Relaxed structures: Ca3InNSb2

In Ca3InNSb2, one Sb atom in 10 was replaced by Si, Ge or Te. All runs used one cell of 35 atoms, in which the atoms and the lattice relaxed.

Ca3InNSb2 (Immm), relaxed in r2SCAN:
{"group": "Immm", "cell": {"a": 4.615, "b": 4.727, "c": 15.928}, "sites": [["Ca", "2a", 0, 0, 0], ["Ca", "4j", 0, 0.5, 0.1562], ["In", "2c", 0, 0, 0.5], ["N", "2d", 0, 0.5, 0], ["Sb", "4j", 0, 0.5, 0.3599]]}

Ca3InNSb2 (Immm), relaxed in HSE06:
{"group": "Immm", "cell": {"a": 4.622, "b": 4.717, "c": 15.9}, "sites": [["Ca", "2a", 0, 0, 0], ["Ca", "4j", 0, 0.5, 0.1562], ["In", "2c", 0, 0, 0.5], ["N", "2d", 0, 0.5, 0], ["Sb", "4j", 0, 0.5, 0.3606]]}

Ca3InNSb2 (Immm), relaxed in HISS:
{"group": "Immm", "cell": {"a": 4.607, "b": 4.705, "c": 15.881}, "sites": [["Ca", "2a", 0, 0, 0], ["Ca", "4j", 0, 0.5, 0.1562], ["In", "2c", 0, 0, 0.5], ["N", "2d", 0, 0.5, 0], ["Sb", "4j", 0, 0.5, 0.3612]]}

Si substituting for Sb in Ca3InNSb2 (Immm), 1 in 10, relaxed in r2SCAN:
35
Lattice="9.186 -4.7237 0 4.5943 9.4499 0 -6.8902 -2.3631 7.9459" pbc="T T T"
N 4.632 -2.361 0.007
Ca 4.593 0 0.011
N 4.554 2.362 0.007
In 11.483 2.364 0.004
Ca 4.553 4.72 0
Ca 9.227 4.731 0
In 6.885 2.548 0.2
In 6.895 6.903 0.2
Si 6.89 4.725 2.071
Sb 6.917 -4.724 2.24
Sb 2.293 -0.043 2.244
Sb 6.894 0.044 2.244
Sb 2.27 4.725 2.24
Ca 4.634 -2.394 2.485
Ca 0 2.362 2.46
Ca 4.553 2.395 2.485
Ca 9.197 2.42 2.502
Ca 4.583 7.031 2.502
Ca 2.296 -4.724 5.337
Ca -2.251 -0.013 5.474
Ca 2.267 -0.003 5.48
Ca 6.92 0.004 5.48
Ca 2.252 4.737 5.474
Sb 0.001 -2.395 5.709
Sb 4.586 -2.376 5.698
Sb 0 2.362 5.712
Sb 4.6 2.377 5.698
Sb 0 7.119 5.709
In 0.016 -4.722 7.859
N 2.296 -4.724 7.928
Ca 2.271 -2.349 7.936
In -4.61 -0.003 7.859
N 2.338 0.01 7.944
N -2.337 4.715 7.944
Ca -2.271 7.073 7.936

Si substituting for Sb in Ca3InNSb2 (Immm), 1 in 10, relaxed in PBEsol:
35
Lattice="9.1327 -4.6765 0 4.5669 9.3542 0 -6.8498 -2.3388 7.8509" pbc="T T T"
N 4.598 -2.337 0.004
Ca 4.566 0 0.014
N 4.535 2.338 0.004
In 11.416 2.339 0.014
Ca 4.536 4.673 0.002
Ca 9.164 4.681 0.002
In 6.846 2.499 0.158
In 6.853 6.856 0.158
Si 6.85 4.677 2.05
Sb 6.876 -4.681 2.217
Sb 2.282 -0.023 2.222
Sb 6.851 0.023 2.222
Sb 2.257 4.681 2.217
Ca 0 2.338 2.433
Ca 4.581 -2.379 2.454
Ca 4.552 2.38 2.454
Ca 9.124 2.395 2.467
Ca 4.575 6.959 2.467
Ca 2.283 -4.677 5.287
Ca -2.253 -0.011 5.409
Ca 2.263 0.001 5.412
Ca 6.87 0 5.412
Ca 2.253 4.688 5.409
Sb 0 -2.353 5.643
Sb 4.561 -2.351 5.629
Sb 0 2.338 5.635
Sb 4.572 2.351 5.629
Sb 0.001 7.03 5.643
In 0.013 -4.674 7.797
N 2.283 -4.677 7.828
Ca 2.261 -2.327 7.841
In -4.579 -0.004 7.797
N 2.315 0.007 7.849
N -2.315 4.67 7.849
Ca -2.261 7.004 7.841

Si substituting for Sb in Ca3InNSb2 (Immm), 1 in 10, relaxed in HSE06:
35
Lattice="9.1949 -4.7159 0 4.5987 9.4342 0 -6.8968 -2.3592 7.9366" pbc="T T T"
N 4.646 -2.357 0.006
Ca 4.598 0 0.014
N 4.549 2.358 0.006
In 11.495 2.36 0.012
Ca 4.555 4.712 0.002
Ca 9.239 4.724 0.002
In 6.891 2.539 0.195
In 6.903 6.896 0.195
Si 6.897 4.718 2.053
Sb 6.928 -4.713 2.236
Sb 2.293 -0.05 2.233
Sb 6.902 0.051 2.233
Sb 2.268 4.714 2.236
Ca 4.642 -2.393 2.481
Ca 0 2.358 2.457
Ca 4.554 2.394 2.481
Ca 9.208 2.421 2.501
Ca 4.586 7.014 2.501
Ca 2.298 -4.717 5.329
Ca -2.258 -0.014 5.468
Ca 2.278 -0.003 5.473
Ca 6.918 0.004 5.473
Ca 2.259 4.73 5.468
Sb 0.003 -2.385 5.713
Sb 4.59 -2.377 5.694
Sb 0 2.358 5.718
Sb 4.606 2.378 5.694
Sb -0.003 7.102 5.713
In 0.018 -4.71 7.846
In -4.616 -0.007 7.846
N 2.298 -4.717 7.92
Ca 2.279 -2.344 7.928
N 2.354 0.011 7.934
N -2.353 4.706 7.934
Ca -2.278 7.061 7.928

Si substituting for Sb in Ca3InNSb2 (Immm), 1 in 10, relaxed in HISS:
35
Lattice="9.1539 -4.7109 0 4.5781 9.4239 0 -6.866 -2.3565 7.934" pbc="T T T"
N 4.631 -2.355 0.007
Ca 4.577 0 0.012
N 4.524 2.356 0.007
N 9.216 2.368 0
In 11.443 2.357 0.006
Ca 4.531 4.706 0.002
Ca 9.201 4.719 0.002
N 4.516 7.056 0
In 6.859 2.544 0.222
In 6.874 6.881 0.222
Si 6.866 4.712 2.044
Sb 6.897 -4.705 2.231
Sb 2.281 -0.067 2.226
Sb 6.873 0.068 2.226
Sb 2.258 4.706 2.231
Ca 0 2.356 2.448
Ca 4.64 -2.384 2.478
Ca 4.515 2.385 2.478
Ca 9.18 2.418 2.501
Ca 4.552 7.006 2.501
Ca 2.288 -4.712 5.324
Ca -2.238 -0.014 5.468
Ca 2.262 -0.008 5.476
Ca 6.893 0.008 5.476
Ca 2.238 4.726 5.468
Sb 0.004 -2.396 5.714
Sb 4.57 -2.376 5.698
Sb 0 2.356 5.729
Sb 4.585 2.377 5.698
Sb -0.003 7.107 5.714
In 0.019 -4.707 7.816
In -4.597 -0.005 7.816
N 2.288 -4.712 7.916
Ca 2.267 -2.34 7.926
Ca -2.267 7.052 7.926

Ge substituting for Sb in Ca3InNSb2 (Immm), 1 in 10, relaxed in r2SCAN:
35
Lattice="9.1914 -4.726 0 4.5965 9.4537 0 -6.8939 -2.3638 7.9463" pbc="T T T"
N 4.637 -2.363 0.006
Ca 4.596 0 0.009
N 4.555 2.363 0.006
N 9.237 2.373 0
In 11.49 2.364 0.007
Ca 4.564 4.722 0.001
Ca 9.224 4.732 0.001
N 4.551 7.081 0
In 6.889 2.522 0.174
In 6.899 6.932 0.174
Ge 6.894 4.727 2.101
Sb 6.915 -4.726 2.24
Sb 2.293 -0.035 2.241
Sb 6.898 0.035 2.241
Sb 2.277 4.726 2.24
Ca 4.631 -2.389 2.483
Ca 0 2.363 2.462
Ca 4.56 2.39 2.483
Ca 9.201 2.411 2.499
Ca 4.588 7.043 2.499
Ca 2.298 -4.727 5.353
Ca -2.261 -0.011 5.472
Ca 2.277 -0.001 5.477
Ca 6.915 0.001 5.477
Ca 2.262 4.737 5.472
Sb 0.003 -2.384 5.713
Sb 4.589 -2.38 5.698
Sb 0 2.363 5.711
Sb 4.602 2.381 5.698
Sb -0.002 7.11 5.713
In 0.014 -4.723 7.871
N 2.298 -4.727 7.928
Ca 2.279 -2.351 7.936
In -4.61 -0.004 7.871
Ca -2.278 7.078 7.936

Ge substituting for Sb in Ca3InNSb2 (Immm), 1 in 10, relaxed in PBEsol:
35
Lattice="9.1372 -4.6797 0 4.5689 9.3601 0 -6.853 -2.3402 7.8539" pbc="T T T"
N 4.603 -2.339 0.003
Ca 4.569 0 0.009
N 4.535 2.339 0.003
In 11.422 2.34 0.011
Ca 4.544 4.676 0.002
Ca 9.162 4.684 0.002
In 6.851 2.476 0.137
In 6.856 6.884 0.137
Ge 6.853 4.68 2.084
Sb 6.875 -4.682 2.217
Sb 2.282 -0.017 2.22
Sb 6.855 0.017 2.22
Sb 2.262 4.682 2.217
Ca 0 2.34 2.436
Ca 4.583 -2.372 2.453
Ca 4.554 2.372 2.453
Ca 9.133 2.385 2.465
Ca 4.573 6.975 2.465
Ca 2.284 -4.68 5.309
Ca -2.261 -0.009 5.409
Ca 2.27 0.003 5.412
Ca 6.868 -0.002 5.412
Ca 2.261 4.689 5.409
Sb 4.563 -2.354 5.63
Sb 0.002 -2.346 5.646
Sb 0 2.34 5.637
Sb 4.574 2.355 5.63
Sb -0.002 7.026 5.646
In 0.011 -4.676 7.808
N 2.284 -4.68 7.831
Ca 2.268 -2.33 7.844
In -4.58 -0.004 7.808
Ca -2.268 7.01 7.844
N 2.319 0.007 7.852
N -2.319 4.673 7.852

Ge substituting for Sb in Ca3InNSb2 (Immm), 1 in 10, relaxed in HSE06:
35
Lattice="9.2037 -4.7186 0 4.6026 9.4387 0 -6.9032 -2.3601 7.938" pbc="T T T"
N 4.655 -2.358 0.005
Ca 4.602 0 0.01
N 4.549 2.359 0.005
In 11.505 2.36 0.009
Ca 4.562 4.713 0
Ca 9.245 4.726 0
In 6.899 2.515 0.168
In 6.908 6.925 0.168
Ge 6.903 4.72 2.085
Sb 6.929 -4.713 2.236
Sb 2.293 -0.041 2.229
Sb 6.911 0.041 2.229
Sb 2.275 4.714 2.236
Ca 4.643 -2.385 2.479
Ca 0 2.36 2.461
Ca 4.561 2.386 2.479
Ca 9.221 2.408 2.497
Ca 4.586 7.031 2.497
Ca 2.301 -4.719 5.356
Ca -2.272 -0.011 5.467
Ca 2.288 0 5.47
Ca 6.916 0.001 5.47
Ca 2.272 4.731 5.467
Sb 0.006 -2.371 5.719
Sb 4.594 -2.382 5.694
Sb 0 2.36 5.72
Sb 4.61 2.382 5.694
Sb -0.005 7.091 5.719
In 0.016 -4.708 7.863
N 2.301 -4.719 7.92
Ca 2.289 -2.346 7.929
In -4.619 -0.011 7.863
N 2.362 0.011 7.936
N -2.362 4.709 7.936
Ca -2.289 7.065 7.929

Ge substituting for Sb in Ca3InNSb2 (Immm), 1 in 10, relaxed in HISS:
35
Lattice="9.1608 -4.7131 0 4.5811 9.4275 0 -6.8709 -2.3572 7.9354" pbc="T T T"
N 4.638 -2.355 0.006
Ca 4.581 0 0.009
N 4.523 2.356 0.006
N 9.229 2.369 0.001
In 11.451 2.357 0.011
Ca 4.537 4.707 0
Ca 9.205 4.721 0
N 4.514 7.06 0.001
In 6.865 2.519 0.192
In 6.877 6.909 0.192
Ge 6.871 4.714 2.073
Sb 6.896 -4.707 2.232
Sb 2.281 -0.056 2.222
Sb 6.88 0.057 2.222
Sb 2.265 4.708 2.232
Ca 4.638 -2.377 2.476
Ca 0 2.357 2.453
Ca 4.523 2.377 2.476
Ca 9.186 2.406 2.499
Ca 4.556 7.022 2.499
Ca 2.29 -4.713 5.347
Ca -2.251 -0.013 5.467
Ca 2.274 -0.004 5.473
Ca 6.887 0.005 5.473
Ca 2.252 4.726 5.467
Sb 0.006 -2.381 5.721
Sb 4.573 -2.382 5.697
Sb 0 2.357 5.731
Sb 4.588 2.382 5.697
Sb -0.006 7.094 5.721
In 0.018 -4.704 7.834
In -4.599 -0.01 7.834
N 2.29 -4.713 7.916
Ca 2.277 -2.343 7.927
Ca -2.277 7.056 7.927

Te substituting for Sb in Ca3InNSb2 (Immm), 1 in 10, relaxed in r2SCAN:
35
Lattice="9.1944 -4.7414 0 4.5976 9.4835 0 -6.896 -2.3711 8.0179" pbc="T T T"
Ca 9.179 -4.729 0.01
N 9.194 -2.371 0.023
Ca 9.21 -0.012 0.01
N 4.653 2.377 0.021
N 9.14 2.371 0.027
In 11.493 2.371 0.018
Ca 4.65 4.745 0.011
Ca 9.142 4.738 0.011
N 4.652 7.113 0.027
N 9.139 7.107 0.021
In 6.882 -2.391 0.055
In 2.312 2.392 0.055
Sb 6.853 -4.743 2.257
Sb 2.299 0.034 2.259
Sb 6.895 -0.033 2.259
Sb 2.342 4.743 2.257
Te 6.896 4.742 2.388
Ca 4.558 -2.333 2.506
Ca 4.637 2.333 2.506
Ca 9.171 2.322 2.489
Ca 0 2.371 2.529
Ca 4.621 7.162 2.489
Ca -2.341 0.015 5.492
Ca 2.343 0.008 5.489
Ca 6.852 -0.008 5.489
Ca 2.341 4.726 5.492
Ca 2.298 -4.742 5.585
Sb 0.001 -2.377 5.737
Sb -0.001 7.119 5.737
Sb 4.603 -2.369 5.776
Sb 0 2.371 5.772
Sb 4.592 2.369 5.776
In 0.004 -0.139 7.825
In -0.004 4.881 7.825
Ca -2.299 -2.371 8.01

Te substituting for Sb in Ca3InNSb2 (Immm), 1 in 10, relaxed in PBEsol:
35
Lattice="9.137 -4.6954 0 4.5678 9.3894 0 -6.8524 -2.347 7.921" pbc="T T T"
Ca 9.117 -4.683 0.008
In 6.84 -2.362 0.037
N 9.137 -2.348 0.02
Ca 9.157 -0.013 0.008
N 9.095 2.347 0.026
In 11.421 2.347 0.017
In 2.297 2.362 0.037
N 4.616 2.352 0.022
Ca 4.615 4.697 0.009
Ca 9.09 4.692 0.009
N 4.61 7.042 0.026
N 9.089 7.037 0.022
Sb 6.812 -4.694 2.237
Sb 2.283 0.023 2.234
Sb 6.854 -0.024 2.234
Sb 2.324 4.693 2.237
Te 6.852 4.694 2.344
Ca 4.538 -2.314 2.473
Ca 0 2.347 2.491
Ca 4.599 2.313 2.473
Ca 9.121 2.303 2.46
Ca 4.583 7.086 2.46
Ca -2.315 0.014 5.431
Ca 2.324 0.004 5.431
Ca 6.813 -0.005 5.431
Ca 2.315 4.681 5.431
Ca 2.284 -4.695 5.507
Sb 0.001 -2.36 5.666
Sb 4.576 -2.349 5.698
Sb 0 2.347 5.698
Sb 4.561 2.349 5.698
Sb -0.002 7.055 5.666
In 0.006 -0.132 7.757
In -0.006 4.827 7.757
Ca -2.284 -2.347 7.913

Te substituting for Sb in Ca3InNSb2 (Immm), 1 in 10, relaxed in HSE06:
35
Lattice="9.2014 -4.7344 0 4.6016 9.4706 0 -6.9015 -2.3681 8.0126" pbc="T T T"
Ca 9.189 -4.722 0.009
N 9.202 -2.367 0.022
Ca 9.214 -0.012 0.009
N 4.661 2.374 0.021
N 9.14 2.368 0.027
In 11.502 2.368 0.019
Ca 4.657 4.74 0.011
Ca 9.146 4.732 0.011
N 4.663 7.104 0.027
N 9.142 7.098 0.021
In 6.887 -2.391 0.058
In 2.314 2.392 0.058
Sb 6.856 -4.738 2.245
Sb 2.302 0.039 2.25
Sb 6.899 -0.038 2.25
Sb 2.345 4.738 2.245
Te 6.902 4.736 2.386
Ca 4.558 -2.328 2.506
Ca 4.643 2.329 2.506
Ca 9.175 2.317 2.488
Ca 0 2.368 2.529
Ca 4.629 7.154 2.488
Ca -2.341 0.016 5.486
Ca 2.343 0.009 5.484
Ca 6.858 -0.009 5.484
Ca 2.341 4.719 5.486
Ca 2.3 -4.735 5.582
Sb 0 -2.374 5.739
Sb 0.001 7.11 5.739
Sb 4.606 -2.364 5.783
Sb 0 2.368 5.774
Sb 4.595 2.365 5.783
In 0.003 -0.139 7.818
In -0.003 4.874 7.818
Ca -2.301 -2.368 8.004

Te substituting for Sb in Ca3InNSb2 (Immm), 1 in 10, relaxed in HISS:
35
Lattice="9.1738 -4.7259 0 4.588 9.4539 0 -6.8809 -2.364 8.006" pbc="T T T"
Ca 9.167 -4.714 0.01
N 9.174 -2.362 0.026
Ca 9.181 -0.011 0.01
N 4.655 2.37 0.018
N 9.099 2.363 0.024
In 11.468 2.364 0.021
Ca 4.648 4.733 0.012
Ca 9.114 4.722 0.012
N 4.663 7.092 0.024
N 9.107 7.085 0.018
In 6.866 -2.394 0.073
In 2.308 2.395 0.073
Sb 6.834 -4.733 2.23
Sb 6.876 -0.05 2.241
Sb 2.298 0.051 2.241
Sb 2.34 4.734 2.23
Te 6.881 4.727 2.39
Ca 4.536 -2.322 2.503
Ca 4.638 2.323 2.503
Ca 9.138 2.309 2.482
Ca 0 2.363 2.529
Ca 4.624 7.145 2.482
Ca -2.342 0.017 5.482
Ca 2.339 0.012 5.479
Ca 6.835 -0.012 5.479
Ca 2.342 4.71 5.482
Ca 2.293 -4.727 5.587
Sb -0.001 -2.365 5.739
Sb 0.002 7.092 5.739
Sb 4.591 -2.358 5.791
Sb 0 2.363 5.774
Sb 4.583 2.359 5.791
In 0.001 -0.142 7.79
In -0.001 4.869 7.79
Ca -2.294 -2.364 7.997
